Relaxed structures: GeSiCSn

In GeSiCSn, every Ge atom was replaced by Hf, Ta or Pb. Each began in the structure of GeSiCSn, and the atoms and the lattice relaxed within its symmetry.

GeSiCSn (Pmm2), unstable to distortion according to a learned potential, relaxed in PBEsol (VASP):
{"group": "Pmm2", "cell": {"a": 3.235, "b": 3.968, "c": 5.551}, "sites": [["C", "1c", 0.5, 0, 0.2269], ["Ge", "1b", 0, 0.5, 0.8065], ["Si", "1a", 0, 0, 0.047], ["Sn", "1d", 0.5, 0.5, 0.4196]]}

HfSiCSn (Pmm2), unstable to distortion according to a learned potential, relaxed in PBEsol (VASP):
{"group": "Pmm2", "cell": {"a": 3.025, "b": 3.199, "c": 7.395}, "sites": [["C", "1c", 0.5, 0, 0.2233], ["Hf", "1b", 0, 0.5, 0.7726], ["Si", "1a", 0, 0, 0.0805], ["Sn", "1d", 0.5, 0.5, 0.4236]]}

PbSiCSn (Pmm2), unstable to distortion according to a learned potential, relaxed in PBEsol (VASP):
{"group": "Pmm2", "cell": {"a": 3.097, "b": 3.405, "c": 8.407}, "sites": [["C", "1c", 0.5, 0, 0.2082], ["Pb", "1b", 0, 0.5, 0.8158], ["Si", "1a", 0, 0, 0.0923], ["Sn", "1d", 0.5, 0.5, 0.3837]]}
